Relaxed structures: TaMoCN

In TaMoCN, every Mo atom was replaced by V, Cr, Ru or W. Each began in the structure of TaMoCN, and the atoms and the lattice relaxed within its symmetry.

TaMoCN (P3m1), relaxed in r2SCAN (VASP):
{"group": "P3m1", "cell": {"a": 2.93, "c": 5.766}, "sites": [["C", "1a", 0, 0, 0.7447], ["Mo", "1c", "2/3", "1/3", 0.5066], ["N", "1b", "1/3", "2/3", 0.2473], ["Ta", "1c", "2/3", "1/3", 0.0014]]}

TaVCN (P3m1), relaxed in PBEsol (VASP):
{"group": "P3m1", "cell": {"a": 2.907, "c": 5.458}, "sites": [["C", "1a", 0, 0, 0.7318], ["N", "1b", "1/3", "2/3", 0.2649], ["Ta", "1c", "2/3", "1/3", 0.0013], ["V", "1c", "2/3", "1/3", 0.502]]}

TaVCN (P3m1), relaxed in r2SCAN (VASP):
{"group": "P3m1", "cell": {"a": 2.94, "c": 5.449}, "sites": [["C", "1a", 0, 0, 0.7329], ["N", "1b", "1/3", "2/3", 0.263], ["Ta", "1c", "2/3", "1/3", 0.0007], ["V", "1c", "2/3", "1/3", 0.5034]]}

TaCrCN (P3m1), relaxed in r2SCAN (VASP):
{"group": "P3m1", "cell": {"a": 2.877, "c": 5.47}, "sites": [["C", "1a", 0, 0, 0.7265], ["Cr", "1c", "2/3", "1/3", 0.5054], ["N", "1b", "1/3", "2/3", 0.2641], ["Ta", "1c", "2/3", "1/3", 0.0039]]}

TaRuCN (P3m1), relaxed in r2SCAN (VASP):
{"group": "P3m1", "cell": {"a": 2.994, "c": 5.619}, "sites": [["C", "1a", 0, 0, 0.7331], ["N", "1b", "1/3", "2/3", 0.222], ["Ru", "1c", "2/3", "1/3", 0.5319], ["Ta", "1c", "2/3", "1/3", 0.0131]]}

TaWCN (P3m1), relaxed in PBEsol (VASP):
{"group": "P3m1", "cell": {"a": 2.902, "c": 5.794}, "sites": [["C", "1a", 0, 0, 0.7434], ["N", "1b", "1/3", "2/3", 0.2523], ["Ta", "1c", "2/3", "1/3", 0.9996], ["W", "1c", "2/3", "1/3", 0.5048]]}

TaWCN (P3m1), relaxed in r2SCAN (VASP):
{"group": "P3m1", "cell": {"a": 2.915, "c": 5.808}, "sites": [["C", "1a", 0, 0, 0.7432], ["N", "1b", "1/3", "2/3", 0.2522], ["Ta", "1c", "2/3", "1/3", 0.9991], ["W", "1c", "2/3", "1/3", 0.5055]]}

TaCrCN (P3m1), held on the lattice of TaMoCN, relaxed in PBEsol (VASP):
{"group": "P3m1", "cell": {"a": 2.907, "c": 5.75}, "sites": [["C", "1a", 0, 0, 0.7252], ["Cr", "1c", "2/3", "1/3", 0.5094], ["N", "1b", "1/3", "2/3", 0.2587], ["Ta", "1c", "2/3", "1/3", 0.0067]]}

TaCrCN (P3m1), held on the lattice of TaMoCN, relaxed in r2SCAN (VASP):
{"group": "P3m1", "cell": {"a": 2.93, "c": 5.766}, "sites": [["C", "1a", 0, 0, 0.7259], ["Cr", "1c", "2/3", "1/3", 0.5119], ["N", "1b", "1/3", "2/3", 0.2547], ["Ta", "1c", "2/3", "1/3", 0.0075]]}
